Relaxed structures: Al5B2N7

The amount of Si in Al5B2N7 was varied, by putting it in place of one B atom (site 2 of 2) in cells of 56 and 28 atoms. In each cell the atoms and the lattice relaxed.

Al5B2N7 (R3m), relaxed in r2SCAN:
{"group": "R3m", "cell": {"a": 2.961, "c": 50.655}, "sites": [["Al", "3a", 0, 0, 0.1459], ["Al", "3a", 0, 0, 0.4287], ["Al", "3a", 0, 0, 0.7115], ["Al", "3a", 0, 0, 0.8632], ["Al", "3a", 0, 0, 0.9943], ["B", "3a", 0, 0, 0.2804], ["B", "3a", 0, 0, 0.5732], ["N", "3a", 0, 0, 0.1091], ["N", "3a", 0, 0, 0.2504], ["N", "3a", 0, 0, 0.3919], ["N", "3a", 0, 0, 0.5432], ["N", "3a", 0, 0, 0.6747], ["N", "3a", 0, 0, 0.8263], ["N", "3a", 0, 0, 0.9572]]}

Al5B2N7 (R3m), relaxed in PBEsol:
{"group": "R3m", "cell": {"a": 2.959, "c": 50.785}, "sites": [["Al", "3a", 0, 0, 0.146], ["Al", "3a", 0, 0, 0.4287], ["Al", "3a", 0, 0, 0.7114], ["Al", "3a", 0, 0, 0.8632], ["Al", "3a", 0, 0, 0.9941], ["B", "3a", 0, 0, 0.2804], ["B", "3a", 0, 0, 0.5734], ["N", "3a", 0, 0, 0.1092], ["N", "3a", 0, 0, 0.2504], ["N", "3a", 0, 0, 0.3919], ["N", "3a", 0, 0, 0.5435], ["N", "3a", 0, 0, 0.6746], ["N", "3a", 0, 0, 0.8265], ["N", "3a", 0, 0, 0.957]]}

Si substituting for B (site 2 of 2) in Al5B2N7 (R3m), 12.5% Si, relaxed in r2SCAN:
{"group": "R3m", "cell": {"a": 5.95, "c": 50.809}, "sites": [["Al", "3a", 0, 0, 0.0052], ["Al", "3a", 0, 0, 0.1376], ["Al", "3a", 0, 0, 0.288], ["Al", "3a", 0, 0, 0.5713], ["Al", "3a", 0, 0, 0.8542], ["Al", "9b", 0.1667, 0.3334, 0.9044], ["Al", "9b", 0.1668, 0.3336, 0.4706], ["Al", "9b", 0.1668, 0.3337, 0.1876], ["Al", "9b", 0.1673, 0.3347, 0.6214], ["Al", "9b", 0.1677, 0.3355, 0.3382], ["B", "3a", 0, 0, 0.4276], ["B", "9b", 0.1694, 0.3388, 0.7608], ["B", "9b", 0.1732, 0.3463, 0.0532], ["N", "3a", 0, 0, 0.0424], ["N", "3a", 0, 0, 0.174], ["N", "3a", 0, 0, 0.3249], ["N", "3a", 0, 0, 0.4571], ["N", "3a", 0, 0, 0.6082], ["N", "3a", 0, 0, 0.7507], ["N", "3a", 0, 0, 0.8909], ["N", "9b", 0.0008, 0.5004, 0.75], ["N", "9b", 0.0265, 0.5133, 0.0428], ["N", "9b", 0.1667, 0.3333, 0.5072], ["N", "9b", 0.1668, 0.3336, 0.9412], ["N", "9b", 0.1669, 0.3337, 0.2243], ["N", "9b", 0.1674, 0.3348, 0.7905], ["N", "9b", 0.1679, 0.3359, 0.6583], ["Si", "3a", 0, 0, 0.7162]]}

Si substituting for B (site 2 of 2) in Al5B2N7 (R3m), 12.5% Si, relaxed in PBEsol:
{"group": "R3m", "cell": {"a": 5.948, "c": 50.953}, "sites": [["Al", "3a", 0, 0, 0.0054], ["Al", "3a", 0, 0, 0.1377], ["Al", "3a", 0, 0, 0.2878], ["Al", "3a", 0, 0, 0.5714], ["Al", "3a", 0, 0, 0.8542], ["Al", "9b", 0.0001, 0.5, 0.1372], ["Al", "9b", 0.0002, 0.5001, 0.5711], ["Al", "9b", 0.0007, 0.5004, 0.0047], ["Al", "9b", 0.1669, 0.3339, 0.1876], ["Al", "9b", 0.1672, 0.3345, 0.6215], ["B", "3a", 0, 0, 0.4273], ["B", "9b", 0.1697, 0.3395, 0.7608], ["B", "9b", 0.1702, 0.3403, 0.0532], ["N", "3a", 0, 0, 0.0428], ["N", "3a", 0, 0, 0.1741], ["N", "3a", 0, 0, 0.3247], ["N", "3a", 0, 0, 0.4567], ["N", "3a", 0, 0, 0.6083], ["N", "3a", 0, 0, 0.7513], ["N", "3a", 0, 0, 0.8908], ["N", "9b", 0.0002, 0.5001, 0.1737], ["N", "9b", 0.0002, 0.5001, 0.608], ["N", "9b", 0.001, 0.5005, 0.7498], ["N", "9b", 0.0221, 0.5111, 0.0427], ["N", "9b", 0.1669, 0.3338, 0.2243], ["N", "9b", 0.1675, 0.335, 0.6586], ["N", "9b", 0.1677, 0.3354, 0.7903], ["Si", "3a", 0, 0, 0.7171]]}

Si substituting for B (site 2 of 2) in Al5B2N7 (R3m), 25% Si, relaxed in r2SCAN:
28
Lattice="-1.497 2.5929 0 1.497 2.5929 0 -1.497 0.8643 -33.9941" pbc="T T T"
Al 0 3.457 -33.892
N 0 3.457 -31.912
Si -1.497 4.322 -31.359
N -1.497 4.322 -29.602
B -1.497 2.593 -29.066
N -1.497 2.593 -27.578
Al 0 3.457 -26.881
N 0 3.457 -25.03
Al -1.497 4.322 -24.336
N -1.497 4.322 -22.474
Al -1.497 2.593 -21.788
N -1.497 2.593 -19.921
Al 0 3.457 -19.237
N 0 3.457 -17.369
Al 0 1.729 -16.69
N 0 1.729 -14.808
B -1.497 2.593 -14.296
N -1.497 2.593 -12.777
B 0 3.457 -12.245
N 0 3.457 -10.728
Al 0 1.729 -10.065
N 0 1.729 -8.194
Al -1.497 2.593 -7.516
N -1.497 2.593 -5.64
Al 0 3.457 -4.97
N 0 3.457 -3.086
Al 0 1.729 -2.427
N 0 1.729 -0.528

Si substituting for B (site 2 of 2) in Al5B2N7 (R3m), 25% Si, relaxed in PBEsol:
28
Lattice="-1.4969 2.5926 0 1.4969 2.5926 0 -1.4969 0.8642 -34.082" pbc="T T T"
Al 0 3.457 -33.984
N 0 3.457 -31.999
Si -1.497 4.321 -31.432
N -1.497 4.321 -29.671
B -1.497 2.593 -29.147
N -1.497 2.593 -27.659
Al 0 3.457 -26.949
N 0 3.457 -25.095
Al -1.497 4.321 -24.395
N -1.497 4.321 -22.531
Al -1.497 2.593 -21.838
N -1.497 2.593 -19.968
Al 0 3.457 -19.279
N 0 3.457 -17.407
Al 0 1.728 -16.722
N 0 1.728 -14.833
B -1.497 2.593 -14.332
N -1.497 2.593 -12.811
B 0 3.457 -12.287
N 0 3.457 -10.769
Al 0 1.728 -10.096
N 0 1.728 -8.222
Al -1.497 2.593 -7.539
N -1.497 2.593 -5.659
Al 0 3.457 -4.985
N 0 3.457 -3.096
Al 0 1.728 -2.435
N 0 1.728 -0.528
